Relaxed structures: Bi2Sb2S3Se3

In a sheet of Bi2Sb2S3Se3, one Sb atom in 12 (6-fold site) was replaced by Si, P or Sn. All runs used one cell of 60 atoms, in which the atoms and the in-plane lattice relaxed.

A sheet of Bi2Sb2S3Se3, relaxed in PBEsol:
60
Lattice="11.8893 9.8675 0 -11.8893 9.8675 0 0 0 17.9457" pbc="T T F"
S -1.982 4.084 6.019
S 1.982 4.084 6.019
S -5.945 13.952 6.019
S -1.982 13.952 6.019
S 1.982 13.952 6.019
S 5.945 13.952 6.019
Bi 0 2.654 7.105
Bi -7.926 12.521 7.105
Bi -3.963 12.521 7.105
Bi 0 12.521 7.105
Bi 3.963 12.521 7.105
Bi 7.926 12.521 7.105
Se -7.926 7.674 7.221
Se -3.963 7.674 7.221
Se 0 7.674 7.221
Se 3.963 7.674 7.221
Se 7.926 7.674 7.221
Se 0 17.542 7.221
Bi -5.945 5.906 8.201
Bi -1.982 5.906 8.201
Bi 1.982 5.906 8.201
Bi 5.945 5.906 8.201
Bi -1.982 15.774 8.201
Bi 1.982 15.774 8.201
Se -9.908 10.627 8.614
Se -5.945 10.627 8.614
Se -1.982 10.627 8.614
Se 1.982 10.627 8.614
Se 5.945 10.627 8.614
Se 9.908 10.627 8.614
Se -3.963 3.987 9.447
Se 0 3.987 9.447
Se 3.963 3.987 9.447
Se -3.963 13.854 9.447
Se 0 13.854 9.447
Se 3.963 13.854 9.447
Sb -7.926 8.741 9.759
Sb -3.963 8.741 9.759
Sb 0 8.741 9.759
Sb 3.963 8.741 9.759
Sb 7.926 8.741 9.759
Sb 0 18.608 9.759
S -5.945 7.211 10.61
S -1.982 7.211 10.61
S 1.982 7.211 10.61
S 5.945 7.211 10.61
S -1.982 17.079 10.61
S 1.982 17.079 10.61
Sb -1.982 2.06 10.903
Sb 1.982 2.06 10.903
Sb -5.945 11.928 10.903
Sb -1.982 11.928 10.903
Sb 1.982 11.928 10.903
Sb 5.945 11.928 10.903
S 0 0.731 11.911
S -7.926 10.598 11.911
S -3.963 10.598 11.911
S 0 10.598 11.911
S 3.963 10.598 11.911
S 7.926 10.598 11.911

A sheet of Bi2Sb2S3Se3, relaxed in HSE12s:
60
Lattice="11.829 9.7913 0 -11.829 9.7913 0 0 0 17.9457" pbc="T T F"
S -1.971 3.542 5.742
S 1.971 3.542 5.742
S -5.914 13.334 5.742
S -1.971 13.334 5.742
S 1.971 13.334 5.742
S 5.914 13.334 5.742
Bi 0 2.336 6.953
Bi -7.886 12.128 6.953
Bi -3.943 12.128 6.953
Bi 0 12.128 6.953
Bi 3.943 12.128 6.953
Bi 7.886 12.128 6.953
Se -7.886 7.966 7.382
Se -3.943 7.966 7.382
Se 0 7.966 7.382
Se 3.943 7.966 7.382
Se 7.886 7.966 7.382
Se 0 17.757 7.382
Bi -5.914 5.852 7.909
Bi -1.971 5.852 7.909
Bi 1.971 5.852 7.909
Bi 5.914 5.852 7.909
Bi -1.971 15.643 7.909
Bi 1.971 15.643 7.909
Se -3.943 4.053 9.043
Se 0 4.053 9.043
Se 3.943 4.053 9.043
Se -3.943 13.844 9.043
Se 0 13.844 9.043
Se 3.943 13.844 9.043
Se -9.857 10.579 9.074
Se -5.914 10.579 9.074
Se -1.971 10.579 9.074
Se 1.971 10.579 9.074
Se 5.914 10.579 9.074
Se 9.857 10.579 9.074
Sb -7.886 8.561 9.888
Sb -3.943 8.561 9.888
Sb 0 8.561 9.888
Sb 3.943 8.561 9.888
Sb 7.886 8.561 9.888
Sb 0 18.352 9.888
S -5.914 6.805 10.313
S -1.971 6.805 10.313
S 1.971 6.805 10.313
S 5.914 6.805 10.313
S -1.971 16.597 10.313
S 1.971 16.597 10.313
Sb -1.971 2.331 11.18
Sb 1.971 2.331 11.18
Sb -5.914 12.122 11.18
Sb -1.971 12.122 11.18
Sb 1.971 12.122 11.18
Sb 5.914 12.122 11.18
S 0 1.235 12.307
S -7.886 11.027 12.307
S -3.943 11.027 12.307
S 0 11.027 12.307
S 3.943 11.027 12.307
S 7.886 11.027 12.307

Si substituting for Sb (6-fold site) in a sheet of Bi2Sb2S3Se3, 1 in 12, spin-polarized, relaxed in PBEsol (doubtful: the result may have an error that comes from the set-up or the analysis):
60
Lattice="12.0639 9.7815 0 -12.0639 9.7815 0 0 0 17.9457" pbc="T T F"
S -2.019 13.785 5.993
S 2.019 13.785 5.993
S -1.968 4.176 6.052
S 1.968 4.176 6.052
S -6.085 13.903 6.053
S 6.085 13.903 6.053
Bi 0 12.366 7.015
Bi 0 2.686 7.087
Bi -4.016 12.403 7.067
Bi 4.016 12.403 7.067
Bi -8.099 12.548 7.068
Bi 8.099 12.548 7.068
Se -8.068 7.567 7.229
Se -4.042 7.551 7.249
Se 4.042 7.551 7.249
Se 8.068 7.567 7.229
Se 0 17.335 7.193
Se 0 8.035 7.858
Bi -6.056 5.846 8.241
Bi 6.056 5.846 8.241
Bi -1.989 15.59 8.194
Bi 1.989 15.59 8.194
Bi -1.979 5.923 8.317
Bi 1.979 5.923 8.317
Se -2.147 10.49 8.445
Se 2.147 10.49 8.445
Se -6.075 10.529 8.626
Se 6.075 10.529 8.626
Se -10.066 10.574 8.606
Se 10.066 10.574 8.606
Se 0 3.968 9.442
Se 0 13.635 9.383
Se -3.973 4.018 9.466
Se 3.973 4.018 9.466
Se -4.003 13.674 9.457
Se 4.003 13.674 9.457
Sb -8.113 8.663 9.747
Sb 8.113 8.663 9.747
Sb -4.149 8.766 9.706
Sb 4.149 8.766 9.706
Sb 0 18.455 9.71
Si 0 8.166 10.184
S -6.088 7.246 10.628
S 6.088 7.246 10.628
S -1.974 16.916 10.588
S 1.974 16.916 10.588
Sb -2.11 11.711 10.712
Sb 2.11 11.711 10.712
S -1.82 7.178 10.763
S 1.82 7.178 10.763
Sb -1.974 2.03 10.931
Sb 1.974 2.03 10.931
Sb -6.125 11.84 10.925
Sb 6.125 11.84 10.925
S 0 10.004 11.315
S 0 0.691 11.904
S -8.089 10.523 11.917
S 8.089 10.523 11.917
S -4.097 10.552 11.851
S 4.097 10.552 11.851

P substituting for Sb (6-fold site) in a sheet of Bi2Sb2S3Se3, 1 in 12, relaxed in PBEsol:
60
Lattice="11.8733 9.8627 0 -11.8733 9.8627 0 0 0 17.9457" pbc="T T F"
S -2.006 13.951 6.003
S 2.006 13.951 6.003
S -1.972 4.157 6.096
S 1.972 4.157 6.096
S -5.955 13.978 6.078
S 5.955 13.978 6.078
Bi 0 12.522 7.031
Se 0 7.581 7.084
Bi -3.942 12.49 7.128
Bi 3.942 12.49 7.128
Bi -7.938 12.57 7.13
Bi 7.938 12.57 7.13
Bi 0 2.679 7.168
Se -3.945 7.627 7.204
Se 3.945 7.627 7.204
Se 0 17.517 7.221
Se -7.89 7.654 7.256
Se 7.89 7.654 7.256
Bi -1.887 6.011 8.228
Bi 1.887 6.011 8.228
Bi -1.979 15.755 8.202
Bi 1.979 15.755 8.202
Bi -5.909 5.9 8.26
Bi 5.909 5.9 8.26
Se -1.967 10.58 8.501
Se 1.967 10.58 8.501
Se -9.895 10.608 8.629
Se -5.944 10.594 8.621
Se 5.944 10.594 8.621
Se 9.895 10.608 8.629
Se 0 13.81 9.392
Se -3.951 3.958 9.518
Se 0 3.98 9.505
Se 3.951 3.958 9.518
Se -3.929 13.809 9.487
Se 3.929 13.809 9.487
Sb -3.938 8.83 9.709
Sb 3.938 8.83 9.709
Sb -7.917 8.71 9.793
Sb 7.917 8.71 9.793
Sb 0 18.59 9.764
P 0 8.747 9.882
S -5.904 7.265 10.646
S 5.904 7.265 10.646
S -1.636 7.503 10.627
S 1.636 7.503 10.627
S -1.975 17.039 10.618
S 1.975 17.039 10.618
Sb -1.99 11.835 10.773
Sb 1.99 11.835 10.773
Sb -1.963 2.038 10.924
Sb 1.963 2.038 10.924
Sb -5.991 11.942 10.887
Sb 5.991 11.942 10.887
S 0 10.181 11.596
S -3.936 10.566 11.842
S 3.936 10.566 11.842
S 0 0.667 11.924
S -7.919 10.588 11.93
S 7.919 10.588 11.93

Sn substituting for Sb (6-fold site) in a sheet of Bi2Sb2S3Se3, 1 in 12, spin-polarized, relaxed in PBEsol:
60
Lattice="11.8993 9.8837 0 -11.8993 9.8837 0 0 0 17.9457" pbc="T T F"
S -1.983 4.121 6.042
S 1.983 4.121 6.042
S -5.944 13.982 6.041
S -1.987 13.979 6.03
S 1.987 13.979 6.03
S 5.944 13.982 6.041
Bi 0 2.687 7.117
Bi -3.963 12.535 7.111
Bi 0 12.544 7.103
Bi 3.963 12.535 7.111
Bi -7.938 12.559 7.118
Bi 7.938 12.559 7.118
Se -7.936 7.664 7.218
Se -3.97 7.667 7.217
Se 0 7.675 7.229
Se 3.97 7.667 7.217
Se 7.936 7.664 7.218
Se 0 17.545 7.217
Bi -5.949 5.917 8.216
Bi -1.979 5.933 8.227
Bi 1.979 5.933 8.227
Bi 5.949 5.917 8.216
Bi -1.982 15.793 8.211
Bi 1.982 15.793 8.211
Se -9.921 10.647 8.604
Se -5.963 10.649 8.599
Se -1.969 10.632 8.596
Se 1.969 10.632 8.596
Se 5.963 10.649 8.599
Se 9.921 10.647 8.604
Se -3.962 3.995 9.468
Se 0 4.001 9.47
Se 3.962 3.995 9.468
Se -3.963 13.859 9.465
Se 0 13.863 9.452
Se 3.963 13.859 9.465
Sb -7.936 8.758 9.752
Sb -3.97 8.767 9.752
Sn 0 8.756 9.769
Sb 3.97 8.767 9.752
Sb 7.936 8.758 9.752
Sb 0 18.64 9.753
S -5.95 7.247 10.619
S 5.95 7.247 10.619
S -1.987 7.285 10.627
S 1.987 7.285 10.627
S -1.982 17.121 10.615
S 1.982 17.121 10.615
Sb -1.978 2.055 10.897
Sb 1.978 2.055 10.897
Sb -5.967 11.946 10.89
Sb -2.006 11.933 10.871
Sb 2.006 11.933 10.871
Sb 5.967 11.946 10.89
S 0 10.498 11.786
S 0 0.713 11.901
S -7.941 10.603 11.899
S -3.972 10.609 11.891
S 3.972 10.609 11.891
S 7.941 10.603 11.899

Sn substituting for Sb (6-fold site) in a sheet of Bi2Sb2S3Se3, 1 in 12, spin-polarized, relaxed in HSE12s:
60
Lattice="11.8439 9.8277 0 -11.8439 9.8277 0 0 0 17.9457" pbc="T T F"
S -1.993 13.462 5.737
S 1.993 13.462 5.737
S -1.967 3.649 5.803
S 1.967 3.649 5.803
S -5.947 13.465 5.789
S 5.947 13.465 5.789
Bi -3.954 12.232 6.946
Bi 3.954 12.232 6.946
Bi 0 12.251 6.918
Bi 0 2.419 6.983
Bi -7.904 12.229 6.998
Bi 7.904 12.229 6.998
Se 0 7.845 7.187
Se -3.953 7.946 7.372
Se 3.953 7.946 7.372
Se -7.876 7.971 7.395
Se 7.876 7.971 7.395
Se 0 17.812 7.395
Bi -1.975 15.718 7.941
Bi 1.975 15.718 7.941
Bi -5.911 5.855 7.986
Bi -1.947 5.907 7.96
Bi 1.947 5.907 7.96
Bi 5.911 5.855 7.986
Se -5.935 10.619 9.029
Se -1.989 10.618 8.959
Se 1.989 10.618 8.959
Se 5.935 10.619 9.029
Se 0 13.907 9.045
Se -3.962 4.049 9.132
Se 3.962 4.049 9.132
Se 0 4.073 9.117
Se -9.87 10.611 9.068
Se 9.87 10.611 9.068
Se -3.922 13.876 9.092
Se 3.922 13.876 9.092
Sn 0 8.68 9.735
Sb -7.896 8.621 9.888
Sb -3.947 8.575 9.881
Sb 3.947 8.575 9.881
Sb 7.896 8.621 9.888
Sb 0 18.419 9.904
S -1.976 16.686 10.345
S 1.976 16.686 10.345
S -5.893 6.864 10.375
S -1.93 6.948 10.365
S 1.93 6.948 10.365
S 5.893 6.864 10.375
Sb -1.956 12.023 11.141
Sb 1.956 12.023 11.141
Sb -5.929 12.143 11.138
Sb 5.929 12.143 11.138
Sb -1.97 2.31 11.186
Sb 1.97 2.31 11.186
S 0 10.648 12.048
S -3.93 10.999 12.248
S 3.93 10.999 12.248
S 0 1.199 12.301
S -7.885 11.044 12.284
S 7.885 11.044 12.284
